Relaxed structures: Cs2PdTe2

In Cs2PdTe2, a fraction x of the Cs atoms was replaced by Rb. Every composition used one cell of 10 atoms with 4 of these sites, and the atoms and the lattice relaxed.

Cs2PdTe2 (Immm), relaxed in SG4 (VASP):
{"group": "Immm", "cell": {"a": 4.073, "b": 8.173, "c": 11.168}, "sites": [["Cs", "4i", 0, 0, 0.3037], ["Pd", "2b", 0, 0.5, 0.5], ["Te", "4g", 0, 0.2064, 0]]}

Cs2PdTe2 (started in Immm), relaxed in vdW-DF-C09 (SIESTA):
{"group": "C2/m", "cell": {"a": 9.105, "b": 11.062, "c": 4.075, "beta": 116.57}, "sites": [["Cs", "4g", 0, 0.2991, 0], ["Pd", "2c", 0, 0, 0.5], ["Te", "4i", 0.2151, 0, 0.215]]}

Cs3RbPd2Te4 (C2), relaxed in PBEsol (our DFT code):
{"group": "C2", "cell": {"a": 9.105, "b": 11.011, "c": 8.115, "beta": 116.53}, "sites": [["Cs", "2a", 0, 0.3007, 0], ["Cs", "2b", 0, 0.3074, 0.5], ["Cs", "2b", 0, 0.6971, 0.5], ["Pd", "4c", 0.004, 0.9997, 0.2521], ["Rb", "2a", 0, 0.6976, 0], ["Te", "4c", 0.2079, 0.9952, 0.1003], ["Te", "4c", 0.2088, 0.0036, 0.6086]]}

Cs3RbPd2Te4 (C2), relaxed in vdW-DF-C09 (SIESTA):
{"group": "C2", "cell": {"a": 9.078, "b": 10.941, "c": 8.132, "beta": 116.68}, "sites": [["Cs", "2a", 0, 0.2955, 0], ["Cs", "2b", 0, 0.3031, 0.5], ["Cs", "2b", 0, 0.7025, 0.5], ["Pd", "4c", 0.0042, 0.9998, 0.2524], ["Rb", "2a", 0, 0.7012, 0], ["Te", "4c", 0.2156, 0.9947, 0.1039], ["Te", "4c", 0.2172, 0.0043, 0.6131]]}

CsRb3Pd2Te4 (C2), relaxed in r2SCAN (our DFT code):
{"group": "C2", "cell": {"a": 9.201, "b": 10.893, "c": 8.128, "beta": 116.3}, "sites": [["Cs", "2b", 0, 0.3026, 0.5], ["Pd", "4c", 0.0036, 0.9996, 0.2518], ["Rb", "2a", 0, 0.3032, 0], ["Rb", "2a", 0, 0.7019, 0], ["Rb", "2b", 0, 0.6952, 0.5], ["Te", "4c", 0.2101, 0.0043, 0.1015], ["Te", "4c", 0.2107, 0.9946, 0.6096]]}

CsRb3Pd2Te4 (C2), relaxed in PBEsol (our DFT code):
{"group": "C2", "cell": {"a": 9.002, "b": 10.776, "c": 8.075, "beta": 116.72}, "sites": [["Cs", "2b", 0, 0.3031, 0.5], ["Pd", "4c", 0.0044, 0.9998, 0.2522], ["Rb", "2a", 0, 0.3018, 0], ["Rb", "2a", 0, 0.7019, 0], ["Rb", "2b", 0, 0.6962, 0.5], ["Te", "4c", 0.212, 0.0034, 0.1019], ["Te", "4c", 0.2123, 0.9954, 0.6108]]}

CsRb3Pd2Te4 (C2), relaxed in vdW-DF-C09 (SIESTA):
{"group": "C2", "cell": {"a": 8.985, "b": 10.697, "c": 8.094, "beta": 116.85}, "sites": [["Cs", "2b", 0, 0.2981, 0.5], ["Pd", "4c", 0.0049, 0.9998, 0.2525], ["Rb", "2a", 0, 0.2982, 0], ["Rb", "2a", 0, 0.7067, 0], ["Rb", "2b", 0, 0.6994, 0.5], ["Te", "4c", 0.2198, 0.0041, 0.1054], ["Te", "4c", 0.2203, 0.9949, 0.6152]]}

Rb2PdTe2 (Immm), relaxed in SG4 (VASP):
{"group": "Immm", "cell": {"a": 4.029, "b": 7.978, "c": 10.705}, "sites": [["Pd", "2b", 0, 0.5, 0.5], ["Rb", "4i", 0, 0, 0.3005], ["Te", "4g", 0, 0.2139, 0]]}

Rb2PdTe2 (started in Immm), relaxed in vdW-DF-C09 (SIESTA):
{"group": "C2/m", "cell": {"a": 8.917, "b": 10.578, "c": 4.038, "beta": 116.91}, "sites": [["Pd", "2c", 0, 0, 0.5], ["Rb", "4g", 0, 0.2967, 0], ["Te", "4i", 0.2224, 0, 0.2223]]}
